Relaxed structures: AgYO2

One point defect at a time was put into AgYO2: Y vacancy; Ag vacancy; Cu interstitial. The perfect cell has 32 atoms. Its lattice was held, and the atoms relaxed.

A neutral Y vacancy in AgYO2 (P63/mmc), 32-atom cell, spin-polarized, relaxed in PBEsol (VASP):
{"group": "P-3m1", "cell": {"a": 6.977, "c": 12.247}, "sites": [["Ag", "2d", "1/3", "2/3", 0.7483], ["Ag", "6i", 0.1875, 0.3751, 0.2531], ["O", "2d", "1/3", "2/3", 0.583], ["O", "2d", "1/3", "2/3", 0.9116], ["O", "6i", 0.1666, 0.3331, 0.4171], ["O", "6i", 0.1859, 0.3718, 0.0936], ["Y", "1b", 0, 0, 0.5], ["Y", "3e", 0, 0.5, 0], ["Y", "3f", 0, 0.5, 0.5]]}

A neutral Ag vacancy in AgYO2 (P63/mmc), 32-atom cell, spin-polarized, relaxed in PBEsol (VASP):
{"group": "P-6m2", "cell": {"a": 6.977, "c": 12.247}, "sites": [["Ag", "1c", "1/3", "2/3", 0], ["Ag", "3j", 0.3522, 0.1761, 0], ["Ag", "3k", 0.5027, 0.0054, 0.5], ["O", "2g", 0, 0, 0.3249], ["O", "2h", "1/3", "2/3", 0.1645], ["O", "6n", 0.001, 0.5005, 0.3355], ["O", "6n", 0.3401, 0.17, 0.1644], ["Y", "2i", "2/3", "1/3", 0.2524], ["Y", "6n", 0.1638, 0.3276, 0.2514]]}

A neutral Cu interstitial in AgYO2 (P63/mmc), 32-atom cell, relaxed in PBEsol (VASP):
33
Lattice="6.9766 0 0 -3.4883 6.0419 0 0 0 12.2472" pbc="T T T"
Y 1.737 2.878 0.037
Y 0.004 5.896 0.131
O -0.007 1.849 0.885
O -1.782 4.829 0.988
O 1.799 4.898 1.049
O 3.505 1.926 1.183
Ag -1.021 1.895 2.844
Cu 3.5 2.033 3.032
Ag -1.893 4.528 3.019
Ag 1.944 4.976 3.089
Ag 1.31 1.043 3.536
O 3.419 1.898 4.897
O -1.828 4.86 5.075
O 1.776 4.872 5.128
O -0.004 1.811 5.202
Y 5.209 2.844 6.047
Y -0.029 5.876 6.005
Y 1.704 2.872 6.174
Y 3.456 5.876 6.27
O 5.121 0.854 7.128
O -0.053 3.91 7.117
O 1.801 0.833 7.158
O 3.49 3.804 7.16
Ag 1.916 0.839 9.201
Ag 5.037 0.827 9.168
Ag 3.469 3.764 9.176
Ag -0.005 4.001 9.168
O 5.158 0.821 11.201
O 1.828 0.859 11.24
O 3.46 3.848 11.187
O 0.028 3.942 11.215
Y 5.247 2.87 12.137
Y 3.494 5.897 12.168
